Sr2VP2O9 (Cc)

The starting structure is Materials Project mp-1218530.

Method
VASP relaxed the atoms and the lattice in PBE+U, with PBE PAW potentials (O, P, V_pv, Sr_sv), a 520 eV cutoff, Gaussian smearing of 0.05 eV, U = 3.25 eV on V d and 4×4×4 k-points along the computed cell's own vectors. r2SCAN was run once at that geometry, with no U, from the same starting spins. The spins are collinear and spin–orbit coupling is left out, so no moment has an orbital part. An atom's moment is the part within a sphere round it, so the atoms' moments needn't add up to the cell's. In a test, such moments on V to Ni lay typically 0.2 to 0.4 μB from measured ordered moments. In a test, a search of spin orders like the one below ended with antiparallel spins for three in four known antiferromagnets, and with parallel ones for seven in eight ferromagnets.

Computing times, on virtual CPUs of a shared Intel Xeon server
Method | k-points | Work | Runs | Total CPU time
PBE+U (VASP) | 4×4×4 | 1 cell of 28 atoms, relaxed | 3 | 3 h
r2SCAN (VASP) | 4×4×4 | 1 cell of 28 atoms, fixed geometry | 1 | 2.1 h
A total includes any relaxation, mostly from another method's geometry, and further runs for band edges, spin states, other properties or references, whose cells and meshes can differ.

The PBE+U formation energy is against the pure elements, each relaxed by the same method but with no U on V. It includes the fitted corrections of Wang et al. (2021) that the Materials Project uses: −0.687 eV for each O and −1.700 eV for each V. In a test on known compounds, such values lay typically 0.05 eV per atom from measured enthalpies, and over 0.18 in one case of ten. It doesn't show whether the crystal is stable against other compounds.

Results
Property | Method and value
Net spin moment of the 28-atom cell | PBE+U gives 2.00 μB, r2SCAN gives 2.00 μB
Formation energy | PBE+U gives −3.082 eV/atom
Volume | PBE+U gives 12.50 Å³ per atom

In PBE+U the state given has parallel spins, and a gap at the computed k-points. Its spins started with sizes of 3 μB on V. The crystal was first relaxed from a start with parallel spins, and one other pattern of signs was then tried at that geometry. The first state is the one given. The other had antiparallel spins that cancel, and lay 2 meV per atom of V above it. So small a difference leaves the true order open. The relaxation kept the symmetry of the atoms and their starting spins. Any distortions of under 0.02 Å were then averaged out.

Structure
The crystal is monoclinic, Cc (No. 9), with a = 7.446 Å, b = 16.007 Å, c = 6.843 Å, β = 120.9°. These and the sites are of the conventional cell, and the computed one has 28 atoms.

Element | Site | Position | Spin moment in PBE+U (μB) | Spin moment in r2SCAN (μB)
O | 4a | 0.3369, 0.0233, 0.2623 | 0.00 | 0.00
O | 4a | 0.1652, 0.5244, 0.2385 | 0.00 | 0.00
O | 4a | 0.1130, 0.1072, 0.4634 | 0.00 | 0.00
O | 4a | 0.3913, 0.6072, 0.0370 | 0.00 | 0.00
O | 4a | 0.1199, 0.6359, 0.4676 | 0.00 | 0.00
O | 4a | 0.3792, 0.1365, 0.0360 | 0.00 | 0.00
O | 4a | 0.3452, 0.7231, 0.2745 | 0.00 | 0.01
O | 4a | 0.1538, 0.2248, 0.2262 | 0.00 | 0.00
O | 4a | 0.0012, 0.2102, 0.7471 | −0.10 | −0.12
P | 4a | 0.0007, 0.5774, 0.2513 | 0.00 | 0.00
P | 4a | 0.0011, 0.1636, 0.2503 | 0.00 | 0.00
V | 4a | 0.2676, 0.2533, 0.0174 | 1.06 | 1.05
Sr | 4a | 0.0030, 0.0423, 0.7535 | 0.00 | 0.00
Sr | 4a | 0.0011, 0.3751, 0.2531 | 0.00 | 0.00